MoRuSi (F-43m)

This crystal was built from VCoSi (F-43m; itself made from CoSi2 by substitution) by replacing Co by Ru, then replacing V by Mo.

We optimised the atoms and lattice with plane-wave PBEsol in VASP, keeping the symmetry. For comparison we relaxed it with the machine-learned potential SevenNet-l3i5.

Computing times, on virtual CPUs of a shared server
Method | k-points | One run
PBEsol (VASP) | 12×12×12 | 34 s on 1 CPU
SevenNet-l3i5 | n/a | under 1 s on 1 CPU
One run is the wall time to compute the 3-atom cell from scratch, at fixed geometry with those k-points, plus any analysis of its bands, orbitals and charges, which differs between methods.

The density of states is a broadened average over interpolated bands, and can be 20% or more from the value at the Fermi level itself. The orbitals' densities at the program's own Fermi level add up to more than the PBEsol density of states. Two such values in three are over 10% too low, and some by half.

Property | PBEsol | SevenNet-l3i5
Formation energy (eV/atom) | −0.242 | −0.293
Volume per atom (Å³) | 15.88 | 16.08
Bulk modulus (GPa) | n/a | 205
Density of states at E_F (states/eV per atom) | 0.13 | n/a
Highest phonon at Γ (cm⁻¹) | 315 | 319

It has no band gap in PBEsol, and the states at the Fermi level are mainly Mo d and Ru d.

At 0 K, PBEsol finds no imaginary vibration at the zone centre.

The crystal is cubic (F-43m). Its primitive cell in extended XYZ format, in Å:
3
Lattice="0 2.8772 2.8772 2.8772 0 2.8772 2.8772 2.8772 0" pbc="T T T"
Si 4.316 4.316 4.316
Mo 1.439 1.439 1.439
Ru 0 0 0